Relaxed structures: HfTaN2

In HfTaN2, every Hf atom was replaced by Zr or Nb. Each began in the structure of HfTaN2, and the atoms and the lattice relaxed within its symmetry.

HfTaN2 (P-3m1), relaxed in PBEsol (VASP):
{"group": "P-3m1", "cell": {"a": 2.98, "c": 5.801}, "sites": [["Hf", "1a", 0, 0, 0], ["N", "2d", "1/3", "2/3", 0.2571], ["Ta", "1b", 0, 0, 0.5]]}

ZrTaN2 (P-3m1), relaxed in PBEsol (VASP):
{"group": "P-3m1", "cell": {"a": 3.004, "c": 5.831}, "sites": [["N", "2d", "1/3", "2/3", 0.2665], ["Ta", "1b", 0, 0, 0.5], ["Zr", "1a", 0, 0, 0]]}

NbTaN2 (P-3m1), relaxed in PBEsol (VASP):
{"group": "P-3m1", "cell": {"a": 2.899, "c": 5.839}, "sites": [["N", "2d", "1/3", "2/3", 0.2532], ["Nb", "1a", 0, 0, 0], ["Ta", "1b", 0, 0, 0.5]]}

NbTaN2 (P-3m1), held on the lattice of HfTaN2, relaxed in PBEsol (VASP):
{"group": "P-3m1", "cell": {"a": 2.98, "c": 5.801}, "sites": [["N", "2d", "1/3", "2/3", 0.2549], ["Nb", "1a", 0, 0, 0], ["Ta", "1b", 0, 0, 0.5]]}
